Relaxed structures: CoNiAu2Sn8

The Co and Ni atoms of CoNiAu2Sn8 were arranged in different patterns on the sites that they share. All patterns used one cell of 24 atoms with 4 of these sites, and the atoms and the lattice relaxed.

CoNiAu2Sn8 (Fmmm), relaxed in r2SCAN:
{"group": "Fmmm", "cell": {"a": 8.985, "b": 9.042, "c": 13.248}, "sites": [["Au", "8f", 0.25, 0.25, 0.25], ["Co", "4a", 0, 0, 0], ["Ni", "4b", 0, 0, 0.5], ["Sn", "16m", 0, 0.249, 0.1152], ["Sn", "16n", 0.2492, 0, 0.1158]]}

CoNiAu2Sn8 (Fmmm), relaxed in PBEsol:
{"group": "Fmmm", "cell": {"a": 8.943, "b": 8.997, "c": 13.171}, "sites": [["Au", "8f", 0.25, 0.25, 0.25], ["Co", "4a", 0, 0, 0], ["Ni", "4b", 0, 0, 0.5], ["Sn", "16m", 0, 0.249, 0.1153], ["Sn", "16n", 0.2491, 0, 0.1158]]}

CoNiAu2Sn8 (Cmmm), relaxed in r2SCAN:
{"group": "Cmmm", "cell": {"a": 8.989, "b": 13.245, "c": 4.52}, "sites": [["Au", "4f", 0.25, 0.25, 0.5], ["Co", "2a", 0, 0, 0], ["Ni", "2b", 0, 0.5, 0], ["Sn", "4j", 0, 0.1145, 0.5], ["Sn", "4j", 0, 0.3839, 0.5], ["Sn", "8p", 0.2472, 0.1158, 0]]}

CoNiAu2Sn8 (Cmmm), relaxed in PBEsol:
{"group": "Cmmm", "cell": {"a": 8.945, "b": 13.168, "c": 4.498}, "sites": [["Au", "4f", 0.25, 0.25, 0.5], ["Co", "2a", 0, 0, 0], ["Ni", "2b", 0, 0.5, 0], ["Sn", "4j", 0, 0.1145, 0.5], ["Sn", "4j", 0, 0.3839, 0.5], ["Sn", "8p", 0.2472, 0.1158, 0]]}

CoNiAu2Sn8 (Pmmm), relaxed in r2SCAN:
{"group": "Pmmm", "cell": {"a": 4.498, "b": 6.618, "c": 9.041}, "sites": [["Au", "2t", 0.5, 0.5, 0.2463], ["Co", "1a", 0, 0, 0], ["Ni", "1c", 0, 0, 0.5], ["Sn", "2o", 0.5, 0.2291, 0], ["Sn", "2p", 0.5, 0.2337, 0.5], ["Sn", "4u", 0, 0.2308, 0.247]]}

CoNiAu2Sn8 (Pmmm), relaxed in PBEsol:
{"group": "Pmmm", "cell": {"a": 4.478, "b": 6.579, "c": 8.993}, "sites": [["Au", "2t", 0.5, 0.5, 0.2471], ["Co", "1a", 0, 0, 0], ["Ni", "1c", 0, 0, 0.5], ["Sn", "2o", 0.5, 0.2293, 0], ["Sn", "2p", 0.5, 0.2334, 0.5], ["Sn", "4u", 0, 0.2309, 0.2471]]}
